Relaxed structures: CePdP

In CePdP, one P atom in 8 was replaced by B, S or As. All runs used one cell of 24 atoms, in which the atoms and the lattice relaxed.

CePdP (P63/mmc), spin-polarized, relaxed in PBEsol:
{"group": "P6_3/mmc", "cell": {"a": 4.148, "c": 7.756}, "sites": [["Ce", "2a", 0, 0, 0], ["P", "2c", "1/3", "2/3", 0.25], ["Pd", "2d", "1/3", "2/3", 0.75]]}

B substituting for P in CePdP (P63/mmc), 1 in 8, spin-polarized, relaxed in PBEsol:
{"group": "P-6m2", "cell": {"a": 8.264, "c": 7.677}, "sites": [["B", "1a", 0, 0, 0], ["Ce", "2h", "1/3", "2/3", 0.2481], ["Ce", "6n", 0.3279, 0.1639, 0.2447], ["P", "1f", "2/3", "1/3", 0.5], ["P", "3j", 0.0045, 0.5022, 0], ["P", "3k", 0.1674, 0.3349, 0.5], ["Pd", "1b", 0, 0, 0.5], ["Pd", "1e", "2/3", "1/3", 0], ["Pd", "3j", 0.157, 0.3141, 0], ["Pd", "3k", 0.5005, 0.0009, 0.5]]}
